Relaxed structures: Ag6ZnIn

A uniaxial stress strained Ag6ZnIn along [100]. Positive strain is tensile. The atoms and the rest of the lattice relaxed, so that the only stress is the imposed one.

Ag6ZnIn (P4/mmm), -0.8% uniaxial strain along [100], relaxed in PBE (VASP):
{"group": "Pmmm", "cell": {"a": 4.14, "b": 4.183, "c": 8.319}, "sites": [["Ag", "1f", 0.5, 0.5, 0], ["Ag", "1h", 0.5, 0.5, 0.5], ["Ag", "2r", 0, 0.5, 0.2602], ["Ag", "2s", 0.5, 0, 0.2613], ["In", "1a", 0, 0, 0], ["Zn", "1c", 0, 0, 0.5]]}

Ag6ZnIn (P4/mmm), -1.6% uniaxial strain along [100], relaxed in PBE (VASP):
{"group": "Pmmm", "cell": {"a": 4.107, "b": 4.192, "c": 8.364}, "sites": [["Ag", "1f", 0.5, 0.5, 0], ["Ag", "1h", 0.5, 0.5, 0.5], ["Ag", "2r", 0, 0.5, 0.2596], ["Ag", "2s", 0.5, 0, 0.2618], ["In", "1a", 0, 0, 0], ["Zn", "1c", 0, 0, 0.5]]}

Ag6ZnIn (P4/mmm), -2.4% uniaxial strain along [100], relaxed in PBE (VASP):
{"group": "Pmmm", "cell": {"a": 4.073, "b": 4.205, "c": 8.407}, "sites": [["Ag", "1f", 0.5, 0.5, 0], ["Ag", "1h", 0.5, 0.5, 0.5], ["Ag", "2r", 0, 0.5, 0.2589], ["Ag", "2s", 0.5, 0, 0.2624], ["In", "1a", 0, 0, 0], ["Zn", "1c", 0, 0, 0.5]]}

Ag6ZnIn (P4/mmm), -2.4% uniaxial strain along [100], other dimensions held, relaxed in PBE (VASP):
{"group": "Pmmm", "cell": {"a": 4.073, "b": 4.174, "c": 8.283}, "sites": [["Ag", "1f", 0.5, 0.5, 0], ["Ag", "1h", 0.5, 0.5, 0.5], ["Ag", "2r", 0, 0.5, 0.2591], ["Ag", "2s", 0.5, 0, 0.2617], ["In", "1a", 0, 0, 0], ["Zn", "1c", 0, 0, 0.5]]}
